Crystal record: BaSr3Cd4Sb4Br4 (Pm)

BaSr3Cd4Sb4Br4 was modelled from SrCdSbBr (R-3m) by replacing 25% of the Sr by Ba in an ordered pattern.

How was it computed?
PBEsol: plane-wave DFT (VASP), gave the structure
HSE06: hybrid DFT (VASP), at the PBEsol geometry

Computing times, on virtual CPUs of a shared AMD EPYC server
Method | k-points | One run
PBEsol (VASP) | 6×3×2 | not given
r2SCAN (GPAW) | 6×3×2 | 7.5 min on 8 CPUs
mTASK (VASP) | 6×3×2 | not given
r2SCAN0 (VASP) | 3×2×1 | not given
HSE06 (VASP) | 3×2×1 | not given
One run is the wall time to compute the 16-atom cell from scratch, at fixed geometry with those k-points, plus any analysis of its bands, orbitals and charges, which differs between methods.

Spin-orbit coupling is left out of the properties listed below, though the crystal holds Sb. The formation energy's elemental references include the Br2 molecule.

Where are the atoms?
Monoclinic, Pm (No. 6), with a = 8.215 Å, b = 4.746 Å, c = 13.359 Å, β = 101.6°
Br 1a (0.808, 0, 0.4074), 1b (0.290, 1/2, 0.3964), 1a (0.223, 0, 0.5955), 1b (0.672, 1/2, 0.5851)
Ba 1a (0.899, 0, 0.6894)
Sr 1b (0.403, 1/2, 0.7096), 1a (0.097, 0, 0.2953), 1b (0.600, 1/2, 0.3044)
Cd 1a (0.693, 0, 0.0792), 1b (0.195, 1/2, 0.0822), 1a (0.308, 0, 0.9239), 1b (0.808, 1/2, 0.9229)
Sb 1b (0.119, 1/2, 0.8551), 1a (0.619, 0, 0.8545), 1b (0.881, 1/2, 0.1485), 1a (0.385, 0, 0.1506)

What does the calculation predict?
Method | Band gap (eV) | Formation energy (eV/atom) | Volume per atom (Å³)
PBEsol | 0.25 | −1.164 | 31.89
HSE06 | 0.96 | n/a | n/a

The PBEsol gap is so narrow that the bands may be crossed or inverted. r2SCAN0 typically makes a semiconductor's gap 0.7 eV too wide. The hybrid r2SCAN0 in the program VASP disagrees on the band gap, giving 1.79 eV.

What is known of its stability?
At 0 K, the machine-learned potential PET-MAD-S 1.6 finds no imaginary vibration in a supercell of 64 atoms.